Computed properties of K3ScH6 (Fm-3m)

K3ScH6 was derived from K3AlH6 (Fm-3m) by replacing Al by Sc.

The geometry is from HSE06 (VASP, 520 eV cutoff) under symmetry constraints. Single-point runs followed with TASK (GPAW). Values from r2SCAN (VASP) and the machine-learned potential MACE-MPA-0 follow a separate relaxation.

Computing times, on virtual CPUs of a shared Intel Xeon server
Method | k-points | One run
HSE06 (VASP) | 3×3×3 | not given
r2SCAN (VASP) | 5×5×5 | not given
TASK (GPAW) | 5×5×5 | 98 s on 2 CPUs
MS2 (GPAW) | 5×5×5 | 3.2 min on 2 CPUs
N12-SX (VASP) | 3×3×3 | not given
MACE-MPA-0 | n/a | under 1 s on 1 CPU
One run is the wall time to compute the 10-atom cell from scratch, at fixed geometry with those k-points, plus any analysis of its bands, orbitals and charges, which differs between methods. Semilocal runs correct the energies, forces and stresses of HSE06 (VASP) and N12-SX (VASP) for a coarse k-mesh, and a single run's time leaves them out.

A machine-learned potential finds that this structure, once disturbed, distorts and gains at least 11 meV per atom. TASK is a meta-GGA for band gaps, whose exchange depends strongly on the kinetic energy density, with LDA correlation. The HSE06 k-mesh is coarse, which can put its gap about 0.05 eV off.

Property | HSE06 | r2SCAN | MACE-MPA-0 | TASK
Band gap (eV) | 4.32 | 3.48 | n/a | 4.76
Formation energy (eV/atom) | −0.325 | −0.362 | −0.312 | n/a
Volume per atom (Å³) | 18.29 | 18.09 | 18.30 | n/a
Bulk modulus (GPa) | 20 | 21 | 18 | n/a
Harmonic-mean electron mass (m_e) | 0.689 | 0.809 | n/a | 1.414
Shear modulus (GPa) | 10 | 12 | 7 | n/a
Debye temperature from elasticity (K) | 322 | 350 | 271 | n/a
Highest TO phonon at Γ (cm⁻¹) | n/a | n/a | 1370 | n/a

In HSE06 the gap is nearly direct; the valence edge is mainly H s.

At 0 K, PBEsol in the program VASP finds it unstable, with imaginary vibration at the zone centre (down to 274i cm⁻¹).

data_K3ScH6
_symmetry_space_group_name_H-M 'Fm-3m'
_symmetry_Int_Tables_number 225
_cell_length_a 9.011
_cell_length_b 9.011
_cell_length_c 9.011
_cell_angle_alpha 90
_cell_angle_beta 90
_cell_angle_gamma 90
loop_
_atom_site_label
_atom_site_fract_x
_atom_site_fract_y
_atom_site_fract_z
H1 0 0 0.2805
Sc1 0 0 0.5
K1 0 0 0
K2 0.25 0.25 0.25

Sc has 6 H at 1.98 Å.